Relaxed structures: SnPt3S8

In SnPt3S8, every Pt atom was replaced by Ti, Ge or Zr. Each began in the structure of SnPt3S8, and the atoms and the lattice relaxed within its symmetry.

SnPt3S8 (C2/m), relaxed in BEEF-vdW (VASP) (doubtful: it relaxed to a cell whose proportions differ from the given one's by over 8%):
{"group": "C2/m", "cell": {"a": 24.682, "b": 3.615, "c": 6.252, "beta": 104.55}, "sites": [["Pt", "2a", 0, 0, 0], ["Pt", "4i", 0.2498, 0.5, 0.7499], ["S", "4i", 0.0554, 0.5, 0.202], ["S", "4i", 0.0596, 0, 0.7463], ["S", "4i", 0.1984, 0, 0.5318], ["S", "4i", 0.1988, 0.5, 0.0331], ["Sn", "2d", 0, 0.5, 0.5]]}

SnPt3S8 (C2/m), relaxed in r2SCAN+D3(BJ)-ATM+SOC (our DFT code):
{"group": "C2/m", "cell": {"a": 22.774, "b": 3.573, "c": 6.182, "beta": 105.54}, "sites": [["Pt", "2a", 0, 0, 0], ["Pt", "4i", 0.2497, 0.5, 0.7497], ["S", "4i", 0.0597, 0.5, 0.2071], ["S", "4i", 0.0641, 0, 0.7499], ["S", "4i", 0.1941, 0, 0.5275], ["S", "4i", 0.1949, 0.5, 0.0299], ["Sn", "2d", 0, 0.5, 0.5]]}

SnPt3S8 (C2/m), relaxed in HSE06+D3(BJ) (our DFT code):
{"group": "C2/m", "cell": {"a": 21.193, "b": 3.549, "c": 6.138, "beta": 106.6}, "sites": [["Pt", "2a", 0, 0, 0], ["Pt", "4i", 0.2495, 0.5, 0.7493], ["S", "4i", 0.0634, 0.5, 0.2113], ["S", "4i", 0.0682, 0, 0.7535], ["S", "4i", 0.1905, 0, 0.5236], ["S", "4i", 0.1919, 0.5, 0.0273], ["Sn", "2d", 0, 0.5, 0.5]]}

SnPt3S8 (C2/m), relaxed in optB88-vdW (CP2K):
{"group": "C2/m", "cell": {"a": 21.964, "b": 3.631, "c": 6.286, "beta": 106.46}, "sites": [["Pt", "2a", 0, 0, 0], ["Pt", "4i", 0.2495, 0.5, 0.7494], ["S", "4i", 0.0629, 0.5, 0.2092], ["S", "4i", 0.0675, 0, 0.7555], ["S", "4i", 0.1912, 0, 0.524], ["S", "4i", 0.1923, 0.5, 0.0274], ["Sn", "2d", 0, 0.5, 0.5]]}

SnTi3S8 (C2/m), relaxed in rVV10 (our DFT code):
{"group": "C2/m", "cell": {"a": 23.639, "b": 3.522, "c": 6.164, "beta": 104.63}, "sites": [["S", "4i", 0.0634, 0.5, 0.9129], ["S", "4i", 0.0653, 0, 0.3833], ["S", "4i", 0.1895, 0, 0.8593], ["S", "4i", 0.1898, 0.5, 0.3581], ["Sn", "2d", 0, 0.5, 0.5], ["Ti", "2a", 0, 0, 0], ["Ti", "4i", 0.2493, 0.5, 0.7492]]}

SnTi3S8 (C2/m), relaxed in HSE06+D3(BJ) (our DFT code):
{"group": "C2/m", "cell": {"a": 23.038, "b": 3.429, "c": 5.974, "beta": 104.53}, "sites": [["S", "4i", 0.0643, 0.5, 0.9131], ["S", "4i", 0.0658, 0, 0.3884], ["S", "4i", 0.1884, 0, 0.8579], ["S", "4i", 0.1887, 0.5, 0.3571], ["Sn", "2d", 0, 0.5, 0.5], ["Ti", "2a", 0, 0, 0], ["Ti", "4i", 0.2497, 0.5, 0.75]]}

SnGe3S8 (C2/m), relaxed in rVV10 (our DFT code):
{"group": "C2/m", "cell": {"a": 24.041, "b": 3.554, "c": 6.162, "beta": 104.74}, "sites": [["Ge", "2a", 0, 0, 0], ["Ge", "4i", 0.2498, 0.5, 0.7504], ["S", "4i", 0.0623, 0.5, 0.2158], ["S", "4i", 0.064, 0, 0.7456], ["S", "4i", 0.1898, 0, 0.5235], ["S", "4i", 0.1902, 0.5, 0.0244], ["Sn", "2d", 0, 0.5, 0.5]]}

SnGe3S8 (C2/m), relaxed in BEEF-vdW (VASP):
{"group": "C2/m", "cell": {"a": 26.084, "b": 3.526, "c": 6.114, "beta": 103.44}, "sites": [["Ge", "2a", 0, 0, 0], ["Ge", "4i", 0.25, 0.5, 0.7502], ["S", "4i", 0.0565, 0.5, 0.2095], ["S", "4i", 0.0581, 0, 0.7403], ["S", "4i", 0.1956, 0, 0.5294], ["S", "4i", 0.1957, 0.5, 0.0296], ["Sn", "2d", 0, 0.5, 0.5]]}

SnGe3S8 (C2/m), relaxed in r2SCAN+D3(BJ)-ATM+SOC (our DFT code):
{"group": "C2/m", "cell": {"a": 24.547, "b": 3.474, "c": 6.028, "beta": 104.1}, "sites": [["Ge", "2a", 0, 0, 0], ["Ge", "4i", 0.2499, 0.5, 0.7503], ["S", "4i", 0.0596, 0.5, 0.2125], ["S", "4i", 0.0613, 0, 0.7436], ["S", "4i", 0.1927, 0, 0.5265], ["S", "4i", 0.1929, 0.5, 0.0269], ["Sn", "2d", 0, 0.5, 0.5]]}

SnGe3S8 (C2/m), relaxed in HSE06+D3(BJ) (our DFT code):
{"group": "C2/m", "cell": {"a": 23.588, "b": 3.436, "c": 5.964, "beta": 104.52}, "sites": [["Ge", "2a", 0, 0, 0], ["Ge", "4i", 0.2499, 0.5, 0.7502], ["S", "4i", 0.0616, 0.5, 0.2142], ["S", "4i", 0.0636, 0, 0.7463], ["S", "4i", 0.1907, 0, 0.5244], ["S", "4i", 0.1911, 0.5, 0.0253], ["Sn", "2d", 0, 0.5, 0.5]]}

SnGe3S8 (C2/m), relaxed in optB88-vdW (CP2K):
{"group": "C2/m", "cell": {"a": 23.994, "b": 3.55, "c": 6.157, "beta": 104.75}, "sites": [["Ge", "2a", 0, 0, 0], ["Ge", "4i", 0.2498, 0.5, 0.7504], ["S", "4i", 0.0623, 0.5, 0.2158], ["S", "4i", 0.0639, 0, 0.7459], ["S", "4i", 0.1898, 0, 0.5235], ["S", "4i", 0.1902, 0.5, 0.0244], ["Sn", "2d", 0, 0.5, 0.5]]}

SnZr3S8 (C2/m), relaxed in r2SCAN+D3(BJ) (our DFT code):
{"group": "C2/m", "cell": {"a": 24.272, "b": 3.663, "c": 6.383, "beta": 104.6}, "sites": [["S", "4i", 0.0619, 0, 0.3989], ["S", "4i", 0.0621, 0.5, 0.898], ["S", "4i", 0.1885, 0.5, 0.3586], ["S", "4i", 0.1889, 0, 0.858], ["Sn", "2d", 0, 0.5, 0.5], ["Zr", "2a", 0, 0, 0], ["Zr", "4i", 0.2498, 0, 0.2495]]}

SnZr3S8 (C2/m), relaxed in rVV10 (our DFT code):
{"group": "C2/m", "cell": {"a": 24.127, "b": 3.706, "c": 6.465, "beta": 104.7}, "sites": [["S", "4i", 0.0636, 0.5, 0.9027], ["S", "4i", 0.0637, 0, 0.3971], ["S", "4i", 0.1876, 0.5, 0.3586], ["S", "4i", 0.188, 0, 0.8578], ["Sn", "2d", 0, 0.5, 0.5], ["Zr", "2a", 0, 0, 0], ["Zr", "4i", 0.2498, 0, 0.2494]]}

SnZr3S8 (C2/m), relaxed in HSE06+D3(BJ) (our DFT code):
{"group": "C2/m", "cell": {"a": 23.472, "b": 3.619, "c": 6.299, "beta": 104.91}, "sites": [["S", "4i", 0.064, 0, 0.4014], ["S", "4i", 0.0644, 0.5, 0.9007], ["S", "4i", 0.1861, 0.5, 0.3565], ["S", "4i", 0.1867, 0, 0.8556], ["Sn", "2d", 0, 0.5, 0.5], ["Zr", "2a", 0, 0, 0], ["Zr", "4i", 0.2497, 0, 0.2494]]}

SnGe3S8 (C2/m), held on the lattice of SnPt3S8, relaxed in r2SCAN+D3(BJ) (our DFT code):
{"group": "C2/m", "cell": {"a": 22.373, "b": 3.575, "c": 6.183, "beta": 105.84}, "sites": [["Ge", "2a", 0, 0, 0], ["Ge", "4i", 0.2498, 0.5, 0.7507], ["S", "4i", 0.0642, 0.5, 0.2171], ["S", "4i", 0.0656, 0, 0.7476], ["S", "4i", 0.1883, 0, 0.5221], ["S", "4i", 0.1889, 0.5, 0.023], ["Sn", "2d", 0, 0.5, 0.5]]}

SnGe3S8 (C2/m), held on the lattice of SnPt3S8, relaxed in rVV10 (our DFT code):
{"group": "C2/m", "cell": {"a": 21.952, "b": 3.654, "c": 6.324, "beta": 106.53}, "sites": [["Ge", "2a", 0, 0, 0], ["Ge", "4i", 0.2496, 0.5, 0.7507], ["S", "4i", 0.067, 0.5, 0.221], ["S", "4i", 0.0685, 0, 0.7489], ["S", "4i", 0.1852, 0, 0.5189], ["S", "4i", 0.1863, 0.5, 0.0208], ["Sn", "2d", 0, 0.5, 0.5]]}

SnGe3S8 (C2/m), held on the lattice of SnPt3S8, relaxed in HSE06+D3(BJ) (our DFT code):
{"group": "C2/m", "cell": {"a": 21.201, "b": 3.549, "c": 6.138, "beta": 106.65}, "sites": [["Ge", "2a", 0, 0, 0], ["Ge", "4i", 0.2497, 0.5, 0.7505], ["S", "4i", 0.0667, 0.5, 0.2195], ["S", "4i", 0.0683, 0, 0.7507], ["S", "4i", 0.1858, 0, 0.5195], ["S", "4i", 0.1869, 0.5, 0.0211], ["Sn", "2d", 0, 0.5, 0.5]]}
